Computed properties of LaSc2BO6 (R32)

This crystal was derived from LaGa2BO6 (R32; itself made from LaCrO3 by substitution) by replacing Ga by Sc.

Structure relaxed by PBE in the program VASP. Also run on that structure: the hybrid HSE06 (VASP). Relaxed separately: the machine-learned potential MACE-MPA-0.

Computing times, on virtual CPUs of a shared server
Method | k-points | One run
PBE (VASP) | 6×6×6 | 3.8 min on 1 CPU
HSE06 (VASP) | 3×3×3 | 16 min on 2 CPUs
MACE-MPA-0 | n/a | 1.6 s on 1 CPU
One run is the wall time to compute the 10-atom cell from scratch, at fixed geometry with those k-points, plus any analysis of its bands, orbitals and charges, which differs between methods.

A machine-learned potential finds that this structure, once disturbed, distorts and gains at least 155 meV per atom. The HSE06 k-mesh misses a band edge, which was reached by a step of 0.14 eV along the PBE bands.

{"space_group": "R32 (No. 155, hexagonal axes)", "abc_angstrom": [5.284, 5.284, 15.21], "angles": [90, 90, 120], "sites": [["B", "3a", 0, 0, 0], ["O", "9e", 0, 0.579, 0.5], ["O", "9d", 0, 0.2714, 0], ["Sc", "6c", 0, 0, 0.2488], ["La", "3b", 0, 0, 0.5]]}

La has 3 O at 2.22 Å; Sc has 6 O at 2.02 to 2.33 Å; B has 3 O at 1.43 Å.

At 0 K, MACE-MPA-0 finds it unstable, with imaginary vibration at the zone centre (down to 77i cm⁻¹).

Property | Method and value
Band gap (eV) | PBE gives 3.40, HSE06 gives 4.99
Formation energy (eV/atom) | PBE gives −2.988, MACE-MPA-0 gives −3.135
Volume per atom (Å³) | PBE gives 12.26, MACE-MPA-0 gives 12.30
Bulk modulus (GPa) | MACE-MPA-0 gives 116
Harmonic-mean hole mass (m_e) | PBE gives 1.66

In PBE the gap is indirect; the valence edge is mainly O p; the conduction edge is mainly Sc d.